Cu2CaGeS2Te2 (Fmm2)

Cu2CaGeS2Te2 was derived from Cu2CdGeS2Te2 (Fmm2) by replacing Cd by Ca.

The geometry is from r2SCAN (our DFT code, 500 eV cutoff) under symmetry constraints. Single-point runs followed with G0W0@HSE06 (VASP). Values from PBEsol (our DFT code) and the machine-learned potential SevenNet-l3i5 follow a separate relaxation.

Computing times, on virtual CPUs of a shared AMD EPYC server
Method | k-points | One run
r2SCAN (our DFT code) | 8×8×8 | 3.7 min on 1 CPU
PBEsol (our DFT code) | 8×8×8 | 2.1 min on 1 CPU
r2SCAN (our DFT code, second run) | 8×8×8 | 3.8 min on 4 CPUs
TASK (VASP) | 8×8×8 | not given
HISS (our DFT code) | 3×3×3 | 94 s on 1 CPU
HSE06 (our DFT code) | 3×3×3 | 85 s on 1 CPU
G0W0@HSE06 (VASP) | 2×2×2 | not given
evGW0@r2SCAN (VASP) | 2×2×2 | not given
SevenNet-l3i5 | n/a | under 1 s on 1 CPU
One run is the wall time to compute the 8-atom cell from scratch, at fixed geometry with those k-points, plus any analysis of its bands, orbitals and charges, which differs between methods. Semilocal runs correct the energies, forces and stresses of HISS (our DFT code) and HSE06 (our DFT code) for a coarse k-mesh, and a single run's time leaves them out.

The G0W0@HSE06 gap is rough, as its basis and k-mesh aren't fully converged. Spin-orbit coupling is left out of the properties listed below, though the crystal holds Te. The formation energy's elemental references include the S8 molecule.

The crystal is orthorhombic (Fmm2). Its primitive cell in fractional coordinates:
a, b, c = 6.68, 6.899, 6.086 Å; α, β, γ = 61.54°, 65.23°, 53.23°
S 0.6008 0.1951 0.3992
S 0.1951 0.6008 0.8049
Cu 0.495 0.495 0.005
Cu 0.995 0.995 0.505
Ge 0.27 0.27 0.73
Ca 0.858 0.858 0.142
Te 0.3752 0.8751 0.1249
Te 0.8751 0.3752 0.6248

Ge has 2 S at 2.26 and 2 Te at 2.56 Å.

At 0 K, r2SCAN finds no imaginary vibration at the zone centre.

Property | r2SCAN | G0W0@HSE06 | PBEsol | SevenNet-l3i5
Band gap (eV) | 1.18 | 1.96 | 0.83 | n/a
Formation energy (eV/atom) | −0.679 | n/a | −0.571 | −0.566
Volume per atom (Å³) | 24.24 | n/a | 23.51 | 24.99
Bulk modulus (GPa) | n/a | n/a | n/a | 45
Harmonic-mean electron mass (m_e) | 0.523 | n/a | n/a | n/a
Highest TO phonon at Γ (cm⁻¹) | 364 | n/a | 366 | 313

In r2SCAN the gap is indirect; the valence edge is mainly Cu d and S p. The self-consistent evGW0@r2SCAN in the program VASP gives a band gap of 1.71 eV.